Crystal record: Sc4Ir2Zn (R-3m)

Sc4Ir2Zn was modelled from Sc4Ir2In (R-3m) by replacing In by Zn.

The geometry is from r2SCAN (VASP, 450 eV cutoff) under symmetry constraints. Single-point runs followed with the hybrid HSE06 (VASP). Values from PBEsol (Quantum ESPRESSO) and the machine-learned potential PET-OMat-S follow a separate relaxation.

Computing times, on virtual CPUs of a shared Intel Xeon server
Method | k-points | One run
r2SCAN (VASP) | 10×10×6 | not given
r2SCAN (GPAW) | 10×10×6 | 43 min on 8 CPUs
PBEsol (Quantum ESPRESSO) | 10×10×6 | not given
HSE06 (VASP) | 8×8×6 | not given
PET-OMat-S | n/a | under 1 s on 1 CPU
One run is the wall time to compute the 7-atom cell from scratch, at fixed geometry with those k-points, plus any analysis of its bands, orbitals and charges, which differs between methods. HSE06 (VASP) takes its exact exchange from every second k-point along each axis.

HSE06 tends to make a metal's bands too wide and its moments too large, so a GGA is often nearer to measurement. The density of states is a broadened average over interpolated bands, and can be 20% or more from the value at the Fermi level itself.

The crystal is trigonal (R-3m). Its primitive cell in extended XYZ format, in Å:
7
Lattice="-1.3489 -2.2933 -3.7355 -1.3489 2.2933 -3.7355 7.7903 0 0.0018" pbc="T T T"
Sc 2.415 0 -6.502
Sc 2.678 0 -0.967
Sc 5.008 0 -4.623
Sc 0.085 0 -2.846
Zn 0 0 0
Ir -0.14 0 -5.58
Ir 5.232 0 -1.89

At 0 K, PET-OMat-S finds no imaginary vibration in a supercell of 56 atoms.

Property | r2SCAN | HSE06 | PBEsol | PET-OMat-S
Formation energy (eV/atom) | −0.831 | n/a | −0.713 | −0.747
Volume per atom (Å³) | 19.07 | n/a | 18.51 | 19.32
Bulk modulus (GPa) | n/a | n/a | n/a | 106
Density of states at E_F (states/eV per atom) | 0.66 | 0.52 | 0.70 | n/a

It has no band gap in r2SCAN. It has none in HSE06 either.